Relaxed structures: ZnSiN2

In ZnSiN2, a fraction x of the Zn atoms was replaced by Mg. Every composition used one cell of 16 atoms with 4 of these sites, and the atoms and the lattice relaxed.

MgZn3Si4N8 (P1), relaxed in PBE (VASP):
16
Lattice="5.2882 0.0005 0.0021 0.0006 6.3538 0.0025 0.002 0.002 5.0637" pbc="T T T"
Mg 4.847 5.568 0.005
N 0.576 0.98 0.445
N 3.224 2.206 0.452
N 0.297 3.788 0.752
N 2.911 5.734 0.752
Zn 0.448 0.799 2.506
Zn 3.09 2.388 2.511
Si 0.381 3.967 2.495
Si 3.021 5.559 2.498
N 2.07 4.149 2.984
N 4.715 5.381 2.962
N 2.361 0.625 3.287
N 5.001 2.555 3.287
Si 2.259 0.806 5.04
Si 4.919 2.385 5.041
Zn 2.204 3.96 5.043

MgZnSi2N4 (Pc), relaxed in PBE (VASP):
{"group": "Pc", "cell": {"a": 5.053, "b": 5.292, "c": 8.148, "beta": 128.24}, "sites": [["Mg", "2a", 0.3782, 0.3329, 0.3765], ["N", "2a", 0.244, 0.195, 0.0958], ["N", "2a", 0.55, 0.2999, 0.9026], ["N", "2a", 0.7424, 0.1408, 0.6546], ["N", "2a", 0.9303, 0.3598, 0.3461], ["Si", "2a", 0.6188, 0.1772, 0.1254], ["Si", "2a", 0.8684, 0.3189, 0.8749], ["Zn", "2a", 0.1199, 0.1661, 0.6241]]}

Mg3ZnSi4N8 (P1), relaxed in PBE (VASP):
16
Lattice="5.3012 -0.0008 -0.001 -0.001 6.446 0.0029 -0.001 0.0023 5.0414" pbc="T T T"
Mg 4.85 5.627 0.014
N 0.573 0.99 0.415
N 3.232 2.23 0.427
N 0.291 3.831 0.748
N 2.905 5.82 0.744
Mg 0.447 0.793 2.534
Mg 3.09 2.455 2.54
Si 0.375 4.031 2.494
Si 3.021 5.639 2.494
N 4.718 5.445 2.936
N 2.063 4.234 2.967
N 2.392 0.626 3.259
N 5.035 2.606 3.26
Si 2.268 0.812 5.001
Si 4.936 2.417 5.002
Zn 2.2 4.025 5.027
